Relaxed structures: ZnSe

In ZnSe, every Se atom was replaced by S or Te. Each began in the structure of ZnSe, and the atoms and the lattice relaxed within its symmetry.

ZnS (P63mc), held on the lattice of ZnSe, relaxed in PBE (VASP):
{"group": "P6_3mc", "cell": {"a": 4.05, "c": 6.652}, "sites": [["S", "2b", "1/3", "2/3", 0.3754], ["Zn", "2b", "1/3", "2/3", 0.9996]]}
